Relaxed structures: BaCaTi2O6

In BaCaTi2O6, every Ti atom was replaced by Zr, Nb, Sn or Hf. Each began in the structure of BaCaTi2O6, and the atoms and the lattice relaxed within its symmetry.

BaCaNb2O6 (P4/mmm), unstable to distortion according to a learned potential, relaxed in PBEsol (VASP):
{"group": "P4/mmm", "cell": {"a": 4.033, "c": 8.055}, "sites": [["Ba", "1a", 0, 0, 0], ["Ca", "1b", 0, 0, 0.5], ["Nb", "2h", 0.5, 0.5, 0.2561], ["O", "1c", 0.5, 0.5, 0], ["O", "1d", 0.5, 0.5, 0.5], ["O", "4i", 0, 0.5, 0.261]]}

BaCaSn2O6 (P4/mmm), unstable to distortion according to a learned potential, relaxed in PBEsol (VASP):
{"group": "P4/mmm", "cell": {"a": 4.08, "c": 8.15}, "sites": [["Ba", "1a", 0, 0, 0], ["Ca", "1b", 0, 0, 0.5], ["O", "1c", 0.5, 0.5, 0], ["O", "1d", 0.5, 0.5, 0.5], ["O", "4i", 0, 0.5, 0.2614], ["Sn", "2h", 0.5, 0.5, 0.2547]]}

BaCaHf2O6 (P4/mmm), unstable to distortion according to a learned potential, relaxed in PBEsol (VASP):
{"group": "P4/mmm", "cell": {"a": 4.108, "c": 8.213}, "sites": [["Ba", "1a", 0, 0, 0], ["Ca", "1b", 0, 0, 0.5], ["Hf", "2h", 0.5, 0.5, 0.2553], ["O", "1c", 0.5, 0.5, 0], ["O", "1d", 0.5, 0.5, 0.5], ["O", "4i", 0, 0.5, 0.2604]]}

BaCaSn2O6 (P4/mmm), held on the lattice of BaCaTi2O6, relaxed in PBEsol (VASP):
{"group": "P4/mmm", "cell": {"a": 3.918, "c": 7.817}, "sites": [["Ba", "1a", 0, 0, 0], ["Ca", "1b", 0, 0, 0.5], ["O", "1c", 0.5, 0.5, 0], ["O", "1d", 0.5, 0.5, 0.5], ["O", "4i", 0, 0.5, 0.2628], ["Sn", "2h", 0.5, 0.5, 0.2538]]}
